Orthorhombic Al2InGaSe4 from first principles

This crystal was built from In3GaTe4 (I-42m; itself made from InTe by substitution) by replacing Te by Se, then replacing 66.7% of the In by Al in an ordered pattern.

The geometry is from r2SCAN (VASP, 450 eV cutoff) under symmetry constraints. Values from PBEsol (VASP) and the machine-learned potential PET-OMat-S follow a separate relaxation.

Computing times, on virtual CPUs of a shared server
Method | k-points | One run
r2SCAN (VASP) | 7×7×7 | 5.2 min on 2 CPUs
PBEsol (VASP) | 7×7×7 | 3.4 min on 1 CPU
PET-OMat-S | n/a | under 1 s on 1 CPU
One run is the wall time to compute the 8-atom cell from scratch, at fixed geometry with those k-points, plus any analysis of its bands, orbitals and charges, which differs between methods.

A machine-learned potential finds that this structure, once disturbed, distorts and gains at least 73 meV per atom. The density of states is a broadened average over interpolated bands, and can be 20% or more from the value at the Fermi level itself.

The crystal is orthorhombic (I222). Its primitive cell in POSCAR format:
Al2InGaSe4
1.0
3.0827 -4.0209 4.0347
3.0827 4.0209 -4.0347
-3.0827 4.0209 4.0347
Ga Al In Se
1 2 1 4
Direct
0 0 0
0.5 0 0.5
0.5 0.5 0
0 0.5 0.5
0.4157 0.4163 0.3262
0.9099 0.5837 0.9995
0.5843 0.9105 0.0005
0.0901 0.0895 0.6738

Formation energy (eV/atom): r2SCAN gives −0.543, PBEsol gives −0.454, PET-OMat-S gives −0.475
Volume per atom (Å³): r2SCAN gives 25.01, PBEsol gives 23.35, PET-OMat-S gives 25.35
Density of states within 0.4 eV of E_F (states/eV per atom): r2SCAN gives 0.06, PBEsol gives 0.07

It has no band gap in r2SCAN.

At 0 K, PET-OMat-S finds it unstable, with imaginary vibration at the zone centre (down to 96i cm⁻¹).